Relaxed structures: MnNi2TiO6

In MnNi2TiO6, one Ni atom in 8 (site 1 of 2) was replaced by Co or Pb. All runs used one cell of 40 atoms, in which the atoms and the lattice relaxed.

Co substituting for Ni (site 1 of 2) in MnNi2TiO6 (R3), 1 in 8, spin-polarized, relaxed in PBEsol (VASP):
{"group": "R3", "cell": {"a": 9.81, "c": 13.541}, "sites": [["Co", "3a", 0, 0, 0.3498], ["Mn", "3a", 0, 0, 0.8499], ["Mn", "9b", 0.0003, 0.5003, 0.8497], ["Ni", "3a", 0, 0, 0.649], ["Ni", "9b", 0.0003, 0.4999, 0.3488], ["Ni", "9b", 0.1674, 0.8325, 0.9821], ["O", "9b", 0.0057, 0.1805, 0.5811], ["O", "9b", 0.0061, 0.6804, 0.5812], ["O", "9b", 0.0082, 0.1597, 0.2475], ["O", "9b", 0.0159, 0.8348, 0.0868], ["O", "9b", 0.0164, 0.3356, 0.087], ["O", "9b", 0.1525, 0.1505, 0.754], ["O", "9b", 0.1646, 0.6798, 0.0879], ["O", "9b", 0.1724, 0.0131, 0.9145], ["Ti", "3a", 0, 0, 0.1455], ["Ti", "9b", 0.1666, 0.334, 0.4814]]}

Pb substituting for Ni (site 1 of 2) in MnNi2TiO6 (R3), 1 in 8, spin-polarized, relaxed in PBEsol (VASP):
{"group": "R3", "cell": {"a": 9.967, "c": 13.696}, "sites": [["Mn", "3a", 0, 0, 0.8474], ["Mn", "9b", 0.0049, 0.5069, 0.849], ["Ni", "3a", 0, 0, 0.6466], ["Ni", "9b", 0.0033, 0.4993, 0.3504], ["Ni", "9b", 0.007, 0.5066, 0.6482], ["O", "9b", 0.0003, 0.8524, 0.7544], ["O", "9b", 0.0026, 0.1641, 0.2408], ["O", "9b", 0.0027, 0.1773, 0.5757], ["O", "9b", 0.0071, 0.658, 0.2497], ["O", "9b", 0.0113, 0.8376, 0.0859], ["O", "9b", 0.0228, 0.3419, 0.0849], ["O", "9b", 0.1259, 0.6762, 0.0894], ["O", "9b", 0.1703, 0.0138, 0.915], ["Pb", "3a", 0, 0, 0.3716], ["Ti", "3a", 0, 0, 0.1469], ["Ti", "9b", 0.1673, 0.3448, 0.4858]]}
